Relaxed structures: WMo2Si6

The amount of Ta in WMo2Si6 was varied, by putting it in place of one Mo atom in cells of 36 and 18 atoms. In each cell the atoms and the lattice relaxed.

Ta substituting for Mo in WMo2Si6 (C222), 12.5% Ta, relaxed in PBE (VASP):
36
Lattice="-4.6351 0.0041 -6.6042 4.6351 -0.0041 -6.6042 -4.628 -8.0265 0" pbc="T T T"
Si -5.768 -7.363 -11.005
Mo -3.479 -6.003 -11.008
Si -1.188 -4.671 -11.003
Si -3.455 -3.352 -11.009
Mo -1.173 -2.005 -11.007
Si 1.122 -0.633 -11.01
Si -3.495 -7.361 -8.82
Mo -5.789 -6.018 -8.805
Mo -1.153 -6.022 -8.818
Si -3.449 -4.669 -8.808
Si -1.19 -3.362 -8.811
Mo -3.475 -2.005 -8.802
Ta 1.161 -2.009 -8.811
Si -1.141 -0.648 -8.797
W -6.956 -8.014 -6.591
W -2.304 -8.019 -6.61
Si -4.63 -6.704 -6.605
Si 0 -6.704 -6.605
Si -6.947 -5.332 -6.605
Si -2.307 -5.34 -6.605
W -4.621 -4.021 -6.591
W -0.003 -4.025 -6.61
Si -2.314 -2.694 -6.6
Si 2.333 -2.711 -6.596
Si -4.635 -1.315 -6.6
Si -0.012 -1.307 -6.596
Si -5.754 -7.369 -4.399
Mo -3.463 -6.037 -4.404
Si -1.174 -4.676 -4.401
Si -3.436 -3.38 -4.405
Mo -1.141 -2.008 -4.403
Si 1.141 -0.662 -4.404
Si -3.493 -7.371 -2.203
Si -3.447 -4.679 -2.216
Si -1.173 -3.365 -2.193
Si -1.124 -0.651 -2.207

Ta substituting for Mo in WMo2Si6 (C222), 25% Ta, relaxed in PBE (VASP):
18
Lattice="4.6532 -0.008 0 0.0138 -8.0656 0 -2.3335 4.0368 -6.5935" pbc="T T T"
Si -2.311 -2.729 -6.587
Si -0.009 -1.3 -6.587
W 2.321 0.018 -6.587
Si -0.005 1.334 -6.588
Si -2.328 2.702 -6.588
W -0.001 4.011 -6.587
Si -1.187 -4.675 -4.399
Si 1.197 -3.372 -4.395
Mo -1.16 -2.014 -4.42
Si 1.137 -0.665 -4.395
Si -1.132 0.646 -4.399
Mo 1.16 2.014 -4.384
Ta 3.5 -6.055 -2.194
Si 1.198 -4.682 -2.19
Si 3.471 -3.364 -2.213
Mo 1.167 -2.018 -2.204
Si 3.515 -0.68 -2.213
Si 1.135 0.646 -2.19
